Relaxed structures: Sn2Ge3Si7

One point defect at a time was put into Sn2Ge3Si7: Si vacancy (site 2 of 7); Sn vacancy (next to 4 Si). The perfect cell has 36 atoms. Its lattice was held, and the atoms relaxed.

Sn2Ge3Si7 (Cm), relaxed in r2SCAN:
{"group": "Cm", "cell": {"a": 13.329, "b": 4.018, "c": 11.391, "beta": 115.24}, "sites": [["Ge", "2a", 0.3237, 0.5, 0.7882], ["Ge", "2a", 0.3325, 0, 0.9196], ["Ge", "2a", 0.4999, 0.5, 0.2576], ["Si", "2a", 0.0012, 0.5, 0.605], ["Si", "2a", 0.1661, 0.5, 0.5746], ["Si", "2a", 0.1708, 0, 0.9572], ["Si", "2a", 0.1728, 0, 0.4598], ["Si", "2a", 0.3343, 0, 0.4174], ["Si", "2a", 0.3405, 0.5, 0.3075], ["Si", "2a", 0.4911, 0, 0.1312], ["Sn", "2a", 0.1672, 0.5, 0.0908], ["Sn", "2a", 0.5, 0.5, 0.741]]}

Sn2Ge3Si7 (Cm), relaxed in PBEsol:
{"group": "Cm", "cell": {"a": 13.298, "b": 4.011, "c": 11.362, "beta": 115.24}, "sites": [["Ge", "2a", 0.0001, 0, 0.2581], ["Ge", "2a", 0.3235, 0.5, 0.7881], ["Ge", "2a", 0.3327, 0, 0.9197], ["Si", "2a", 0.0013, 0.5, 0.6044], ["Si", "2a", 0.1662, 0.5, 0.5743], ["Si", "2a", 0.1705, 0, 0.9572], ["Si", "2a", 0.173, 0, 0.46], ["Si", "2a", 0.334, 0, 0.4172], ["Si", "2a", 0.3405, 0.5, 0.3078], ["Si", "2a", 0.4911, 0, 0.1316], ["Sn", "2a", 0.1672, 0.5, 0.0911], ["Sn", "2a", 0.4998, 0.5, 0.7405]]}

A neutral Si vacancy (site 2 of 7) in Sn2Ge3Si7 (Cm), 36-atom cell, relaxed in r2SCAN:
35
Lattice="-6.6643 -6.0265 0.0035 -6.6643 6.0265 0.0035 4.8521 0 -10.3063" pbc="T T T"
Si -4.251 -1.405 -9.91
Si 2.313 0 -9.887
Si -4.251 1.405 -9.91
Ge -0.084 0 -9.542
Ge -6.556 -1.961 -9.41
Ge -6.556 1.961 -9.41
Ge -0.433 -1.999 -8.098
Ge -7.195 0 -8.05
Ge -0.433 1.999 -8.098
Sn -3.052 -1.973 -7.638
Sn 3.547 0 -7.628
Sn -3.052 1.973 -7.638
Si -3.695 -4.025 -6.181
Si -3.695 4.025 -6.181
Si -3.671 0 -6.118
Si -6.028 -4.045 -5.884
Si -6.058 0 -5.867
Si -6.028 4.045 -5.884
Si -6.672 -2.055 -4.714
Si -6.672 2.055 -4.714
Si 0.029 0 -4.634
Si -9.002 -2.098 -4.242
Si -2.349 0 -4.163
Si -9.002 2.098 -4.242
Si -3.002 -1.997 -3.067
Si -3.002 1.997 -3.067
Ge -5.405 -2.015 -2.609
Sn -9.225 0 -2.584
Ge -5.405 2.015 -2.609
Ge -12.055 0 -2.452
Si -6.173 0 -1.438
Si -5.917 -3.987 -1.241
Si -5.917 3.987 -1.241
Sn -8.471 -3.785 -0.792
Sn -8.471 3.785 -0.792

A neutral Si vacancy (site 2 of 7) in Sn2Ge3Si7 (Cm), 36-atom cell, relaxed in PBEsol:
35
Lattice="-6.6492 -6.0158 0.0028 -6.6492 6.0158 0.0028 4.8401 0 -10.2801" pbc="T T T"
Si -4.177 -1.345 -9.981
Si -4.177 1.345 -9.981
Si 2.332 0 -9.847
Ge -0.061 0 -9.494
Ge -6.49 -1.952 -9.41
Ge -6.49 1.952 -9.41
Ge -0.414 -2.011 -8.077
Ge -0.414 2.011 -8.077
Ge -7.146 0 -8.039
Sn -3.047 -1.977 -7.661
Sn -3.047 1.977 -7.661
Sn 3.561 0 -7.597
Si -3.688 -4.009 -6.161
Si -3.688 4.009 -6.161
Si -3.67 0 -6.131
Si -6.022 -4.026 -5.86
Si -6.022 4.026 -5.86
Si -6.049 0 -5.847
Si -6.67 -2.04 -4.681
Si -6.67 2.04 -4.681
Si 0.01 0 -4.638
Si -2.353 -3.919 -4.214
Si -2.354 0 -4.17
Si -2.353 3.919 -4.214
Si -3.017 -1.98 -3.05
Si -3.017 1.98 -3.05
Ge -5.422 -1.986 -2.568
Ge -5.422 1.986 -2.568
Ge -12.055 0 -2.477
Sn -9.269 0 -2.536
Si -6.221 0 -1.337
Si -5.9 -3.985 -1.242
Si -5.9 3.985 -1.242
Sn -8.454 -3.785 -0.781
Sn -8.454 3.785 -0.781

A neutral Sn vacancy (next to 4 Si) in Sn2Ge3Si7 (Cm), 36-atom cell, relaxed in r2SCAN:
35
Lattice="-6.6643 -6.0265 0.0035 -6.6643 6.0265 0.0035 4.8521 0 -10.3063" pbc="T T T"
Si -4.214 -1.357 -10.011
Si -4.214 1.357 -10.011
Si 2.362 0 -9.945
Ge -6.542 -1.934 -9.488
Ge -0.002 0 -9.497
Ge -6.542 1.934 -9.488
Ge -0.444 -2.035 -8.142
Ge -7.201 0 -8.097
Ge -0.444 2.035 -8.142
Sn -3.078 -1.964 -7.723
Sn 3.532 0 -7.667
Sn -3.078 1.964 -7.723
Si -3.756 -4.002 -6.26
Si -3.756 4.002 -6.26
Si -3.698 0 -6.186
Si -6.094 -4.006 -5.913
Si -6.08 0 -5.91
Si -6.094 4.006 -5.913
Si -6.743 -2.006 -4.718
Si -0.055 0 -4.727
Si -6.743 2.006 -4.718
Si -2.447 -4.03 -4.283
Si -2.447 4.03 -4.283
Si -2.408 0 -4.225
Si -3.055 -2.025 -3.124
Si -9.67 0 -3.058
Si -3.055 2.025 -3.124
Ge -5.455 -1.996 -2.617
Ge -12.075 0 -2.61
Ge -5.455 1.996 -2.617
Si -5.926 -4.009 -1.318
Si -6.053 0 -1.325
Si -5.926 4.009 -1.318
Sn -8.482 -3.767 -0.867
Sn -8.482 3.767 -0.867

A neutral Sn vacancy (next to 4 Si) in Sn2Ge3Si7 (Cm), 36-atom cell, relaxed in PBEsol:
35
Lattice="-6.6492 -6.0158 0.0028 -6.6492 6.0158 0.0028 4.8401 0 -10.2801" pbc="T T T"
Si -4.128 -1.291 -10.137
Si -4.128 1.291 -10.137
Si 2.348 0 -9.896
Ge -6.46 -1.934 -9.488
Ge -0.017 0 -9.476
Ge -6.46 1.934 -9.488
Ge -0.429 -2.039 -8.123
Ge -7.145 0 -8.095
Ge -0.429 2.039 -8.123
Sn -3.084 -1.975 -7.769
Sn -3.084 1.975 -7.769
Sn 3.546 0 -7.635
Si -3.741 -3.986 -6.228
Si -3.695 0 -6.213
Si -3.741 3.986 -6.228
Si -6.082 -3.992 -5.888
Si -6.072 0 -5.89
Si -6.082 3.992 -5.888
Si -6.741 -2.001 -4.685
Si -0.053 0 -4.716
Si -6.741 2.001 -4.685
Si -9.105 -1.985 -4.221
Si -2.407 0 -4.234
Si -9.105 1.985 -4.221
Si -3.084 -2.003 -3.114
Si -3.084 2.003 -3.114
Si -9.617 0 -2.9
Ge -5.485 -1.952 -2.571
Ge -12.05 0 -2.608
Ge -5.485 1.952 -2.571
Si -5.898 -4.001 -1.313
Si -5.898 4.001 -1.313
Si -6.236 0 -1.225
Sn -8.455 -3.791 -0.873
Sn -8.455 3.791 -0.873
